Relaxed structures: V2PdAuS4

In V2PdAuS4, one V atom in 8 was replaced by Mn or In. All runs used one cell of 32 atoms, in which the atoms and the lattice relaxed.

V2PdAuS4 (P-3m1), relaxed in SG4 (VASP):
{"group": "P-3m1", "cell": {"a": 3.093, "c": 15.0}, "sites": [["Au", "1b", 0, 0, 0.5], ["Pd", "1a", 0, 0, 0], ["S", "2c", 0, 0, 0.1508], ["S", "2c", 0, 0, 0.3448], ["V", "2d", "1/3", "2/3", 0.2483]]}

V2PdAuS4 (P-3m1), relaxed in r2SCAN+rVV10 (our DFT code):
{"group": "P-3m1", "cell": {"a": 3.153, "c": 15.005}, "sites": [["Au", "1b", 0, 0, 0.5], ["Pd", "1a", 0, 0, 0], ["S", "2c", 0, 0, 0.1519], ["S", "2c", 0, 0, 0.3445], ["V", "2d", "1/3", "2/3", 0.7514]]}

V2PdAuS4 (P-3m1), relaxed in HSE06 (our DFT code):
{"group": "P-3m1", "cell": {"a": 3.148, "c": 14.952}, "sites": [["Au", "1b", 0, 0, 0.5], ["Pd", "1a", 0, 0, 0], ["S", "2c", 0, 0, 0.1524], ["S", "2c", 0, 0, 0.3436], ["V", "2d", "1/3", "2/3", 0.2483]]}

Mn substituting for V in V2PdAuS4 (P-3m1), 1 in 8, relaxed in r2SCAN (our DFT code):
{"group": "P3m1", "cell": {"a": 6.328, "c": 15.004}, "sites": [["Au", "1b", "1/3", "2/3", 0.5006], ["Au", "3d", 0.3294, 0.1647, 0.4992], ["Mn", "1a", 0, 0, 0.2505], ["Pd", "1b", "1/3", "2/3", 0.9996], ["Pd", "3d", 0.3243, 0.1622, 0.0019], ["S", "1b", "1/3", "2/3", 0.1508], ["S", "1b", "1/3", "2/3", 0.3447], ["S", "1b", "1/3", "2/3", 0.6559], ["S", "1b", "1/3", "2/3", 0.8472], ["S", "3d", 0.3283, 0.1642, 0.1534], ["S", "3d", 0.3298, 0.1649, 0.3428], ["S", "3d", 0.3332, 0.1666, 0.8481], ["S", "3d", 0.3338, 0.1669, 0.6553], ["V", "1c", "2/3", "1/3", 0.7512], ["V", "3d", 0.0011, 0.5006, 0.2483], ["V", "3d", 0.1661, 0.3321, 0.7509]]}

Mn substituting for V in V2PdAuS4 (P-3m1), 1 in 8, relaxed in PBEsol (our DFT code):
{"group": "P3m1", "cell": {"a": 6.189, "c": 14.989}, "sites": [["Au", "1b", "1/3", "2/3", 0.5008], ["Au", "3d", 0.3302, 0.1651, 0.4991], ["Mn", "1a", 0, 0, 0.2495], ["Pd", "1b", "1/3", "2/3", 0.9994], ["Pd", "3d", 0.3261, 0.163, 0.0017], ["S", "1b", "1/3", "2/3", 0.1494], ["S", "1b", "1/3", "2/3", 0.3452], ["S", "1b", "1/3", "2/3", 0.656], ["S", "1b", "1/3", "2/3", 0.8483], ["S", "3d", 0.3285, 0.1642, 0.1521], ["S", "3d", 0.3295, 0.1648, 0.3429], ["S", "3d", 0.3335, 0.1667, 0.8495], ["S", "3d", 0.3339, 0.1669, 0.6552], ["V", "1c", "2/3", "1/3", 0.7516], ["V", "3d", 0.0027, 0.5013, 0.2481], ["V", "3d", 0.1659, 0.3319, 0.7513]]}

Mn substituting for V in V2PdAuS4 (P-3m1), 1 in 8, relaxed in SG4 (VASP):
{"group": "P3m1", "cell": {"a": 6.161, "c": 15.0}, "sites": [["Au", "1b", "1/3", "2/3", 0.5008], ["Au", "3d", 0.3306, 0.1653, 0.4991], ["Mn", "1a", 0, 0, 0.2495], ["Pd", "1b", "1/3", "2/3", 0.9994], ["Pd", "3d", 0.3267, 0.1633, 0.0017], ["S", "1b", "1/3", "2/3", 0.1493], ["S", "1b", "1/3", "2/3", 0.3455], ["S", "1b", "1/3", "2/3", 0.6557], ["S", "1b", "1/3", "2/3", 0.8486], ["S", "3d", 0.3284, 0.1642, 0.1519], ["S", "3d", 0.3295, 0.1647, 0.3432], ["S", "3d", 0.3335, 0.1667, 0.8497], ["S", "3d", 0.3339, 0.1669, 0.6548], ["V", "1c", "2/3", "1/3", 0.7516], ["V", "3d", 0.0026, 0.5013, 0.2481], ["V", "3d", 0.1659, 0.3318, 0.7513]]}

Mn substituting for V in V2PdAuS4 (P-3m1), 1 in 8, relaxed in r2SCAN+rVV10 (our DFT code):
{"group": "P3m1", "cell": {"a": 6.284, "c": 14.997}, "sites": [["Au", "1b", "1/3", "2/3", 0.5006], ["Au", "3d", 0.3298, 0.1649, 0.4992], ["Mn", "1a", 0, 0, 0.2503], ["Pd", "1b", "1/3", "2/3", 0.9996], ["Pd", "3d", 0.3256, 0.1628, 0.0019], ["S", "1b", "1/3", "2/3", 0.1505], ["S", "1b", "1/3", "2/3", 0.345], ["S", "1b", "1/3", "2/3", 0.6558], ["S", "1b", "1/3", "2/3", 0.8475], ["S", "3d", 0.3285, 0.1643, 0.153], ["S", "3d", 0.3298, 0.1649, 0.343], ["S", "3d", 0.3334, 0.1667, 0.8485], ["S", "3d", 0.3338, 0.1669, 0.655], ["V", "1c", "2/3", "1/3", 0.7512], ["V", "3d", 0.0012, 0.5006, 0.2483], ["V", "3d", 0.166, 0.332, 0.7509]]}

Mn substituting for V in V2PdAuS4 (P-3m1), 1 in 8, relaxed in HSE06 (our DFT code):
{"group": "P3m1", "cell": {"a": 6.28, "c": 14.938}, "sites": [["Au", "1b", "1/3", "2/3", 0.5007], ["Au", "3d", 0.3304, 0.1652, 0.4995], ["Mn", "1a", 0, 0, 0.2501], ["Pd", "1b", "1/3", "2/3", 0.9994], ["Pd", "3d", 0.3274, 0.1637, 0.0017], ["S", "1b", "1/3", "2/3", 0.1509], ["S", "1b", "1/3", "2/3", 0.344], ["S", "1b", "1/3", "2/3", 0.6566], ["S", "1b", "1/3", "2/3", 0.8469], ["S", "3d", 0.3289, 0.1645, 0.1536], ["S", "3d", 0.3304, 0.1652, 0.3423], ["S", "3d", 0.3333, 0.1666, 0.8478], ["S", "3d", 0.3337, 0.1669, 0.656], ["V", "1c", "2/3", "1/3", 0.7515], ["V", "3d", 0.0001, 0.5, 0.2478], ["V", "3d", 0.1662, 0.3324, 0.7512]]}

In substituting for V in V2PdAuS4 (P-3m1), 1 in 8, spin-polarized, relaxed in r2SCAN (our DFT code) (doubtful):
{"group": "P3m1", "cell": {"a": 6.595, "c": 14.976}, "sites": [["Au", "1b", "1/3", "2/3", 0.4987], ["Au", "3d", 0.342, 0.171, 0.5037], ["In", "1a", 0, 0, 0.2456], ["Pd", "1b", "1/3", "2/3", 0.0016], ["Pd", "3d", 0.3747, 0.1874, 0.9967], ["S", "1b", "1/3", "2/3", 0.1556], ["S", "1b", "1/3", "2/3", 0.3417], ["S", "1b", "1/3", "2/3", 0.6556], ["S", "1b", "1/3", "2/3", 0.8477], ["S", "3d", 0.3306, 0.1653, 0.6577], ["S", "3d", 0.3341, 0.167, 0.8453], ["S", "3d", 0.3507, 0.1753, 0.3494], ["S", "3d", 0.3572, 0.1786, 0.1474], ["V", "1c", "2/3", "1/3", 0.7501], ["V", "3d", 0.1689, 0.3377, 0.7517], ["V", "3d", 0.5071, 0.0142, 0.2492]]}

In substituting for V in V2PdAuS4 (P-3m1), 1 in 8, spin-polarized, relaxed in PBEsol (our DFT code):
{"group": "P3m1", "cell": {"a": 6.391, "c": 14.983}, "sites": [["Au", "1b", "1/3", "2/3", 0.499], ["Au", "3d", 0.3443, 0.1721, 0.5039], ["In", "1a", 0, 0, 0.2465], ["Pd", "1b", "1/3", "2/3", 0.001], ["Pd", "3d", 0.3684, 0.1842, 0.997], ["S", "1b", "1/3", "2/3", 0.1536], ["S", "1b", "1/3", "2/3", 0.3417], ["S", "1b", "1/3", "2/3", 0.6556], ["S", "1b", "1/3", "2/3", 0.8487], ["S", "3d", 0.3324, 0.1662, 0.6578], ["S", "3d", 0.3347, 0.1674, 0.8464], ["S", "3d", 0.3543, 0.1772, 0.3499], ["S", "3d", 0.3587, 0.1793, 0.1459], ["V", "1c", "2/3", "1/3", 0.7508], ["V", "3d", 0.168, 0.3361, 0.7516], ["V", "3d", 0.5052, 0.0104, 0.2485]]}

In substituting for V in V2PdAuS4 (P-3m1), 1 in 8, spin-polarized, relaxed in r2SCAN+rVV10 (our DFT code):
{"group": "P3m1", "cell": {"a": 6.519, "c": 14.986}, "sites": [["Au", "1b", "1/3", "2/3", 0.4991], ["Au", "3d", 0.3424, 0.1712, 0.5038], ["In", "1a", 0, 0, 0.2461], ["Pd", "1b", "1/3", "2/3", 0.0013], ["Pd", "3d", 0.3716, 0.1858, 0.9968], ["S", "1b", "1/3", "2/3", 0.155], ["S", "1b", "1/3", "2/3", 0.3419], ["S", "1b", "1/3", "2/3", 0.6557], ["S", "1b", "1/3", "2/3", 0.8479], ["S", "3d", 0.3307, 0.1654, 0.6575], ["S", "3d", 0.3338, 0.1669, 0.8457], ["S", "3d", 0.351, 0.1755, 0.3497], ["S", "3d", 0.3565, 0.1783, 0.1469], ["V", "1c", "2/3", "1/3", 0.7503], ["V", "3d", 0.168, 0.3359, 0.7515], ["V", "3d", 0.5067, 0.0133, 0.2491]]}
